Relaxed structures: Cd2HgZn2S5

In Cd2HgZn2S5, one S atom in 15 (site 2 of 5) was replaced by Cl, Se or Te. All runs used one cell of 30 atoms, in which the atoms and the lattice relaxed.

Cd2HgZn2S5 (Cm), relaxed in PBE (VASP):
{"group": "Cm", "cell": {"a": 7.021, "b": 4.054, "c": 16.912, "beta": 97.96}, "sites": [["Cd", "2a", 0.2364, 0.5, 0.2082], ["Cd", "2a", 0.3673, 0.5, 0.6012], ["Hg", "2a", 0.4988, 0.5, 0.9975], ["S", "2a", 0.0147, 0.5, 0.5434], ["S", "2a", 0.0504, 0, 0.1501], ["S", "2a", 0.2873, 0.5, 0.3611], ["S", "2a", 0.3117, 0, 0.936], ["S", "2a", 0.4174, 0.5, 0.754], ["Zn", "2a", 0.2645, 0, 0.7955], ["Zn", "2a", 0.4681, 0, 0.4031]]}

Cl substituting for S (site 2 of 5) in Cd2HgZn2S5 (Cm), 1 in 15, relaxed in PBE (VASP):
30
Lattice="6.1926 -3.5753 0.0275 -6.1597 -3.5182 -0.0137 2.0077 -1.1591 -16.8404" pbc="T T T"
Hg 4.098 -4.723 -16.773
Hg 2.022 -1.169 -16.786
S -4.136 -4.684 -14.253
S -0.017 -4.707 -14.324
S 4.097 -4.725 -14.226
Cd -0.003 -7.052 -13.326
Cd -2.053 -3.531 -13.338
Cd 2.021 -3.546 -13.326
S -2.082 -3.514 -10.75
S 2.03 -3.529 -10.74
S 6.146 -3.55 -10.727
Zn 2.041 -5.895 -10.106
Zn 4.089 -2.362 -10.089
Zn -0.027 -2.341 -10.102
S 2.037 -5.893 -7.715
S 4.1 -2.374 -7.686
S -0.011 -2.345 -7.7
Cd -2.101 -3.503 -6.922
Cd -0.004 -7.067 -6.802
Cd 2.034 -3.538 -6.802
S 6.189 -3.597 -4.181
S 2.092 -3.542 -4.194
Cl -2.286 -3.397 -4.236
Zn 4.124 -4.445 -3.309
Zn 1.794 -1.33 -3.323
Zn 0.511 -5.011 -3.236
S 0.051 -4.746 -1.033
S 4.143 -4.714 -1.035
S 2.037 -1.212 -1.048
Hg -2.057 -3.529 -0.078

Se substituting for S (site 2 of 5) in Cd2HgZn2S5 (Cm), 1 in 15, relaxed in PBE (VASP):
30
Lattice="6.1022 -3.5231 -0.0007 -6.1025 -3.5237 0.0003 2.0354 -1.1751 -16.784" pbc="T T T"
Hg -4.066 -4.697 -16.773
Hg 4.069 -4.7 -16.773
S 0.001 -4.699 -14.303
S -4.061 -4.699 -14.229
S 4.073 -4.703 -14.23
Cd 0.004 -7.026 -13.3
Cd -2.01 -3.537 -13.284
Cd 2.018 -3.537 -13.3
S -0.001 -7.044 -10.737
S -2.033 -3.524 -10.72
S 2.031 -3.524 -10.737
Zn 2.025 -5.867 -10.036
Zn 4.067 -2.357 -10.036
Zn 0.006 -2.344 -10.036
S 2.02 -5.864 -7.685
S 4.068 -2.367 -7.685
S 0.016 -2.34 -7.685
Cd -2.033 -3.524 -6.779
Cd 0 -7.046 -6.703
Cd 2.034 -3.524 -6.703
Se -2.035 -3.523 -4.127
S 2.033 -3.523 -4.133
S 6.102 -3.522 -4.134
Zn 0.074 -4.741 -3.397
Zn 4.068 -4.61 -3.398
Zn 1.958 -1.218 -3.398
S 0.024 -4.712 -1.044
S 4.069 -4.667 -1.045
S 2.008 -1.191 -1.045
Hg -2.037 -3.522 -0.112

Te substituting for S (site 2 of 5) in Cd2HgZn2S5 (Cm), 1 in 15, relaxed in PBE (VASP):
30
Lattice="6.1349 -3.542 -0.0009 -6.1354 -3.5428 0.0004 2.0468 -1.1817 -16.8424" pbc="T T T"
Hg -4.082 -4.721 -16.767
Hg 4.092 -4.731 -16.768
S -0.004 -4.721 -14.387
S -4.079 -4.723 -14.234
S 4.095 -4.733 -14.235
Cd 0.004 -7.039 -13.361
Cd 2.008 -3.569 -13.361
Cd -2 -3.569 -13.318
S -0.001 -7.079 -10.795
S -2.041 -3.545 -10.75
S 2.039 -3.544 -10.795
Zn 2.022 -5.891 -10.095
Zn 4.089 -2.385 -10.095
Zn 0.02 -2.349 -10.095
S 2.007 -5.882 -7.742
S 4.089 -2.409 -7.742
S 0.041 -2.337 -7.742
Cd -2.043 -3.544 -6.949
Cd 0.001 -7.084 -6.732
Cd 2.045 -3.544 -6.732
Te -2.047 -3.542 -4.156
S 2.044 -3.542 -4.144
S 6.134 -3.541 -4.145
Zn 0.171 -4.822 -3.362
Zn 4.089 -4.523 -3.362
Zn 1.871 -1.28 -3.362
S 0.051 -4.753 -1.006
S 4.094 -4.658 -1.006
S 1.991 -1.217 -1.006
Hg -2.051 -3.539 -0.188
